Computed properties of V3Pd6CuAg2 (Cmmm)

V3Pd6CuAg2 was derived from VPd2Ag (P4/mmm) by replacing 33.3% of the Ag by Cu in an ordered pattern.

Method
Structure relaxed by r2SCAN in the program VASP. Relaxed separately: PBEsol (VASP), the machine-learned potential PET-MAD-S 1.6 and BEEF-vdW (VASP).

Computing times, on virtual CPUs of a shared Intel Xeon server
Method | k-points | One run
r2SCAN (VASP) | 8×8×4 | not given
r2SCAN (GPAW) | 8×8×4 | 16 min on 8 CPUs
PBEsol (VASP) | 8×8×4 | not given
BEEF-vdW (VASP) | 8×8×4 | not given
PET-MAD-S 1.6 | n/a | under 1 s on 1 CPU
PBEsol+DMFT (w2dynamics) | 10×10×4 | not given
One run is the wall time to compute the 12-atom cell from scratch, at fixed geometry with those k-points, plus any analysis of its bands, orbitals and charges, which differs between methods. DMFT's k-points and times are for primitive cells, which can have fewer atoms, and one run covers its bands and all the iterations of its loop.

BEEF-vdW is a GGA with nonlocal correlation for dispersion forces, fitted with surface chemistry in mind. The density of states is a broadened average over interpolated bands, and can be 20% or more from the value at the Fermi level itself.

Structure
The crystal is orthorhombic (Cmmm). Its primitive cell in extended XYZ format, in Å:
12
Lattice="2.7446 -2.7446 0 -2.7712 -5.5157 0 0 0 -7.6977" pbc="T T T"
V 0 0 0
V -0.013 -2.758 0
V -0.013 -5.503 0
Pd -1.4 -4.145 -5.906
Pd 1.372 -1.372 -5.899
Pd 1.374 -4.116 -5.906
Pd -1.4 -4.145 -1.792
Pd 1.372 -1.372 -1.798
Pd 1.374 -4.116 -1.792
Cu 0 0 -3.849
Ag 0.033 -2.711 -3.849
Ag -0.06 -5.549 -3.849

Stability
At 0 K, PET-MAD-S 1.6 finds no imaginary vibration in a supercell of 48 atoms. Its r2SCAN energy of mixing from VPd2Ag and VPd2Cu in the P4/mmm structure is +13 meV/atom.

Properties
Method | Formation energy (eV/atom) | Volume per atom (Å³) | Bulk modulus (GPa) | Density of states within 0.4 eV of E_F (states/eV per atom)
r2SCAN | −0.166 | 14.59 | n/a | 0.83
PBEsol | −0.178 | 14.20 | n/a | 0.86
PET-MAD-S 1.6 | −0.196 | 14.64 | 148 | n/a
BEEF-vdW | −0.138 | 15.27 | n/a | 0.93

It has no band gap in r2SCAN, and the states at the Fermi level are mainly V d and Pd d. Dynamical mean-field theory (PBEsol+DMFT in w2dynamics; U = 5.1 eV and J = 0.7 eV on Pd d; U = 4.9 eV and J = 0.64 eV on V d) describes the paramagnet at 600 K. Such results depend on U and J. The paramagnet is a Fermi liquid. It has a mass enhancement of 1.6 and unscreened d moments of up to 0.9 μB.